Ag2LaPtGa (I4mm)

Ag2LaPtGa was modelled from Mg2LaPtGa (I4mm) by replacing Mg by Ag.

The geometry is from PBEsol (our DFT code, 420 eV cutoff) under symmetry constraints. Values from the machine-learned potential PET-MAD-S 1.6 follow a separate relaxation.

Computing times, on virtual CPUs of a shared AMD EPYC server
Method | k-points | One run
PBEsol (our DFT code) | 9×9×9 | 34 s on 1 CPU
r2SCAN (our DFT code) | 9×9×9 | 38 s on 1 CPU
mBEEF (VASP) | 9×9×9 | not given
HSE06 (our DFT code) | 7×7×7 | 46 s on 4 CPUs
PET-MAD-S 1.6 | n/a | under 1 s on 1 CPU
One run is the wall time to compute the 5-atom cell from scratch, at fixed geometry with those k-points, plus any analysis of its bands, orbitals and charges, which differs between methods.

The plasma energy is the unscreened one, from the bands' slopes on the Fermi surface, which was sampled on a fine grid of its own, and not on the k-mesh. It is not the plasmon's energy, which is shifted by transitions between bands. Among metals that have been measured, Drude fits to optical data mostly come within 10% of such values for simple and noble metals. They are up to about 40% lower for transition metals and their compounds, and lower still for strongly correlated ones. The mean over directions is a root mean square. Spin-orbit coupling can matter with Pt: in tests on metals with 5d elements, it lowered the plasma energy by 5% typically and 17% at most. The resistivity is only the part that phonons cause in a perfect, ordered crystal, by the Boltzmann equation with harmonic phonons and no thermal expansion. In tests, half of 74 compounds measured 1.1 to 2 times r2SCAN's value, or 1.2 to 2.1 times PBEsol's, in part from their defects. A quarter measured more, carbides often several times as much, and a few about a third less than was computed. Spin-orbit coupling is left out, and can matter with Pt: in tests with Ta, W, Re, Ir and Pt, leaving it out put the resistivity 4 to 36% low. The mean over directions is the inverse of the mean conductivity, and is near a polycrystal's value.

Tetragonal, I4mm (No. 107), with a = 4.054 Å, c = 12.212 Å
Ag 4b (0, 1/2, 0.2521)
Ga 2a (0, 0, 0.6171)
La 2a (0, 0, 0.9903)
Pt 2a (0, 0, 0.4149)

Property | PBEsol | PET-MAD-S 1.6
Formation energy (eV/atom) | −0.548 | −0.602
Volume per atom (Å³) | 20.07 | 20.62
Resistivity from phonons at 300 K (mean over directions), in μΩ cm | 21.7 | n/a
Drude plasma energy (mean over directions), in eV | 3.99 | n/a

It has no band gap in PBEsol. It has none in HSE06 either.

At 0 K, PBEsol finds no imaginary vibration in a supercell of 135 atoms.